Relaxed structures: Co2Ni2As3P

Hydrostatic pressure was applied to Co2Ni2As3P. The atoms and the lattice relaxed at each pressure.

Co2Ni2As3P (Pmm2), at 5 GPa, relaxed in PBEsol (VASP):
{"group": "Pmm2", "cell": {"a": 3.488, "b": 4.879, "c": 6.007}, "sites": [["As", "1a", 0, 0, 0.6604], ["As", "1b", 0, 0.5, 0.3389], ["As", "1c", 0.5, 0, 0.1714], ["Co", "2h", 0.5, 0.2534, 0.5108], ["Ni", "2g", 0, 0.2562, 0.9902], ["P", "1d", 0.5, 0.5, 0.8275]]}

Co2Ni2As3P (Pmm2), at 10 GPa, relaxed in PBEsol (VASP):
{"group": "Pmm2", "cell": {"a": 3.462, "b": 4.842, "c": 5.956}, "sites": [["As", "1a", 0, 0, 0.6603], ["As", "1b", 0, 0.5, 0.3388], ["As", "1c", 0.5, 0, 0.1711], ["Co", "2h", 0.5, 0.2533, 0.5104], ["Ni", "2g", 0, 0.256, 0.9905], ["P", "1d", 0.5, 0.5, 0.8281]]}

Co2Ni2As3P (Pmm2), at 15 GPa, relaxed in PBEsol (VASP):
{"group": "Pmm2", "cell": {"a": 3.439, "b": 4.809, "c": 5.91}, "sites": [["As", "1a", 0, 0, 0.6602], ["As", "1b", 0, 0.5, 0.3387], ["As", "1c", 0.5, 0, 0.1708], ["Co", "2h", 0.5, 0.2532, 0.5101], ["Ni", "2g", 0, 0.2559, 0.9907], ["P", "1d", 0.5, 0.5, 0.8286]]}

Co2Ni2As3P (Pmm2), at 20 GPa, relaxed in PBEsol (VASP):
{"group": "Pmm2", "cell": {"a": 3.417, "b": 4.778, "c": 5.869}, "sites": [["As", "1a", 0, 0, 0.6602], ["As", "1b", 0, 0.5, 0.3386], ["As", "1c", 0.5, 0, 0.1706], ["Co", "2h", 0.5, 0.2532, 0.5099], ["Ni", "2g", 0, 0.2558, 0.9909], ["P", "1d", 0.5, 0.5, 0.8291]]}
